Tetragonal Sr2Au3AlSi4 from first principles

Sr2Au3AlSi4 was built from Sr2Au3AlGe4 (P-4m2) by replacing Ge by Si.

How was it computed?
We optimised the atoms and lattice with plane-wave r2SCAN in VASP, keeping the symmetry. For comparison we relaxed it with PBEsol (VASP) and the machine-learned potential SevenNet-l3i5.

Computing times, on virtual CPUs of a shared Intel Xeon server
Method | k-points | One run
r2SCAN (VASP) | 7×7×3 | 2.9 min on 1 CPU
PBEsol (VASP) | 7×7×3 | 85 s on 1 CPU
rSCAN (VASP) | 7×7×3 | 4.3 min on 1 CPU
SevenNet-l3i5 | n/a | under 1 s on 1 CPU
One run is the wall time to compute the 10-atom cell from scratch, at fixed geometry with those k-points, plus any analysis of its bands, orbitals and charges, which differs between methods.

The density of states is a broadened average over interpolated bands, and can be 20% or more from the value at the Fermi level itself.

Where are the atoms?
The crystal is tetragonal (P-4m2). Its primitive cell in extended XYZ format, in Å:
10
Lattice="0 3.0326 -3.0326 0 3.0326 3.0326 10.7594 0 0" pbc="T T T"
Al 0 3.033 0
Si 5.38 3.033 0
Si 5.38 0 0
Si 9.278 1.516 1.516
Si 1.482 1.516 -1.516
Sr 2.732 1.516 1.516
Sr 8.027 1.516 -1.516
Au 0 0 0
Au 6.763 1.516 1.516
Au 3.996 1.516 -1.516

What does the calculation predict?
Property | r2SCAN | PBEsol | SevenNet-l3i5
Formation energy (eV/atom) | −0.496 | −0.532 | −0.498
Volume per atom (Å³) | 19.79 | 19.39 | 20.34
Bulk modulus (GPa) | n/a | n/a | 86
Density of states at E_F (states/eV per atom) | 0.26 | 0.28 | n/a

It has no band gap in r2SCAN.

What is known of its stability?
At 0 K, SevenNet-l3i5 finds no imaginary vibration in a supercell of 40 atoms.